Ta2MoN3 (P3)

Ta2MoN3 was modelled from Ta2NbN3 (P3; itself made from TaN by substitution) by replacing Nb by Mo.

Method
Structure relaxed by r2SCAN in the program VASP. Relaxed separately: PBEsol (Quantum ESPRESSO) and the machine-learned potential MACE-MPA-0.

Computing times, on virtual CPUs of a shared server
Method | k-points | One run
r2SCAN (VASP) | 7×7×6 | not given
r2SCAN (GPAW) | 7×7×6 | 12 min on 8 CPUs
PBEsol (Quantum ESPRESSO) | 7×7×6 | not given
MACE-MPA-0 | n/a | 1 s on 1 CPU
One run is the wall time to compute the 12-atom cell from scratch, at fixed geometry with those k-points, plus any analysis of its bands, orbitals and charges, which differs between methods.

The density of states is a broadened average over interpolated bands, and can be 20% or more from the value at the Fermi level itself.

Structure
The crystal is trigonal (P3). Its primitive cell in POSCAR format:
Ta2MoN3
1.0
2.5936 4.4923 0
2.5936 -4.4923 0
0 0 -5.7882
N Mo Ta
6 2 4
Direct
0.3865 0.999 0.001
0.6125 0.6135 0.001
0.001 0.3875 0.001
0.3894 0.9987 0.4987
0.6093 0.6106 0.4987
0.0013 0.3907 0.4987
0 0 0.0023
0.6667 0.3333 0.2509
0.3333 0.6667 0.2479
0 0 0.4977
0.3333 0.6667 0.7509
0.6667 0.3333 0.7511

Properties
Property | r2SCAN | PBEsol | MACE-MPA-0
Formation energy (eV/atom) | −1.028 | −1.067 | −0.793
Volume per atom (Å³) | 11.24 | 11.01 | 11.13
Bulk modulus (GPa) | n/a | n/a | 246
Density of states within 0.4 eV of E_F (states/eV per atom) | 0.40 | 0.42 | n/a

It has no band gap in r2SCAN, and the states at the Fermi level are mainly Mo d and Ta d.

Stability
At 0 K, MACE-MPA-0 finds no imaginary vibration in a supercell of 48 atoms.